Computed properties of La4RuCuAu2 (Pmm2)

This crystal was modelled from La4RuCu3 (Pmm2) by replacing 66.7% of the Cu by Au in an ordered pattern.

We optimised the atoms and lattice with plane-wave r2SCAN, keeping the symmetry. For comparison we relaxed it with the hybrid HSE06, PBEsol and the machine-learned potential PET-OMAD-S.

Computing times, on virtual CPUs of a shared AMD EPYC server
Method | k-points | One run
r2SCAN | 10×9×4 | 3.6 min on 1 CPU
PBEsol | 10×9×4 | 2.6 min on 1 CPU
r2SCAN+SOC | 10×9×4 | 2 min on 6 CPUs
HSE06 | 8×7×3 | 81 s on 6 CPUs
PET-OMAD-S | n/a | under 1 s on 1 CPU
One run is the wall time to compute the 8-atom cell from scratch, at fixed geometry with those k-points, plus any analysis of its bands, orbitals and charges, which differs between methods.

HSE06 tends to make a metal's bands too wide and its moments too large, so a GGA is often nearer to measurement. The density of states is a broadened average over interpolated bands, and can be 20% or more from the value at the Fermi level itself.

Property | Method and value
Formation energy (eV/atom) | r2SCAN gives −0.559, HSE06 gives −0.552, PBEsol gives −0.466, PET-OMAD-S gives −0.543
Volume per atom (Å³) | r2SCAN gives 26.20, HSE06 gives 26.48, PBEsol gives 25.05, PET-OMAD-S gives 25.12
Bulk modulus (GPa) | r2SCAN gives 64, PBEsol gives 69
Density of states within 0.4 eV of E_F (states/eV per atom) | r2SCAN gives 0.76, HSE06 gives 0.61, PBEsol gives 0.80
Shear modulus (GPa) | r2SCAN gives 18, PBEsol gives 18
Debye temperature from elasticity (K) | r2SCAN gives 160, PBEsol gives 162

It has no band gap in r2SCAN. It has none in HSE06 either.

At 0 K, PBEsol finds no imaginary vibration at the zone centre, though PET-OMAD-S finds a vibration that is very soft or unstable.

The crystal is orthorhombic (Pmm2). Its primitive cell in POSCAR format:
La4RuCuAu2
1.0
4.0919 0 0
0 4.7022 0
0 0 10.895
Au Cu Ru La
2 1 1 4
Direct
0 0.5 0.5801
0.5 0.5 0.085
0.5 0 0.2281
0 0 0.7724
0 0 0.992
0 0.5 0.2913
0.5 0 0.5344
0.5 0.5 0.8002